Relaxed structures: Ru5Co3Al8

In Ru5Co3Al8, every Ru atom was replaced by Ni, Ir or Pt. Each began in the structure of Ru5Co3Al8, and the atoms and the lattice relaxed within its symmetry.

Ni5Co3Al8 (Pmmm), held on the lattice of Ru5Co3Al8, spin-polarized, relaxed in PBEsol (VASP):
{"group": "Pmmm", "cell": {"a": 2.93, "b": 5.853, "c": 11.686}, "sites": [["Al", "4u", 0, 0.248, 0.1244], ["Al", "4u", 0, 0.2507, 0.3779], ["Co", "1b", 0.5, 0, 0], ["Co", "1d", 0.5, 0, 0.5], ["Co", "1h", 0.5, 0.5, 0.5], ["Ni", "1f", 0.5, 0.5, 0], ["Ni", "2s", 0.5, 0, 0.2518], ["Ni", "2t", 0.5, 0.5, 0.2513]]}
